Relaxed structures: Ni2CuSn

Biaxial strain was applied to Ni2CuSn in the (001) plane. Positive strain is tensile. Indices refer to the conventional cell of the ordered crystal (Ama2). On the hexagonal axes of the simpler crystal in which Ni and Cu aren't told apart, (001) is of the type {11-20}. The atoms and the rest of the lattice relaxed, so that the only stress is the imposed one.

Ni2CuSn (Ama2), -2.4% biaxial strain in the (001) plane, relaxed in PBEsol (VASP):
{"group": "Ama2", "cell": {"a": 4.138, "b": 8.995, "c": 5.4}, "sites": [["Cu", "4b", 0.25, 0.4225, 0.2703], ["Ni", "4b", 0.25, 0.1631, 0.9982], ["Ni", "4b", 0.25, 0.4191, 0.7386], ["Sn", "4b", 0.25, 0.1657, 0.493]]}

Ni2CuSn (Ama2), -1.2% biaxial strain in the (001) plane, relaxed in PBEsol (VASP):
{"group": "Ama2", "cell": {"a": 4.189, "b": 9.105, "c": 5.32}, "sites": [["Cu", "4b", 0.25, 0.4238, 0.2684], ["Ni", "4b", 0.25, 0.1635, 0.9973], ["Ni", "4b", 0.25, 0.4202, 0.7412], ["Sn", "4b", 0.25, 0.1678, 0.4931]]}

Ni2CuSn (Ama2), +1.2% biaxial strain in the (001) plane, relaxed in PBEsol (VASP):
{"group": "Ama2", "cell": {"a": 4.29, "b": 9.326, "c": 5.194}, "sites": [["Cu", "4b", 0.25, 0.0741, 0.2342], ["Ni", "4b", 0.25, 0.0782, 0.7546], ["Ni", "4b", 0.25, 0.3361, 0.504], ["Sn", "4b", 0.25, 0.3291, 0.0071]]}

Ni2CuSn (Ama2), +2.4% biaxial strain in the (001) plane, relaxed in PBEsol (VASP):
{"group": "Ama2", "cell": {"a": 4.341, "b": 9.437, "c": 5.145}, "sites": [["Cu", "4b", 0.25, 0.0732, 0.235], ["Ni", "4b", 0.25, 0.0776, 0.7531], ["Ni", "4b", 0.25, 0.3362, 0.5046], ["Sn", "4b", 0.25, 0.328, 0.0073]]}

Ni2CuSn (Ama2), +2.4% biaxial strain in the (001) plane, other dimensions held, relaxed in PBEsol (VASP):
{"group": "Ama2", "cell": {"a": 4.341, "b": 9.437, "c": 5.253}, "sites": [["Cu", "4b", 0.25, 0.0735, 0.2327], ["Ni", "4b", 0.25, 0.0782, 0.7547], ["Ni", "4b", 0.25, 0.3361, 0.5046], ["Sn", "4b", 0.25, 0.3291, 0.0079]]}
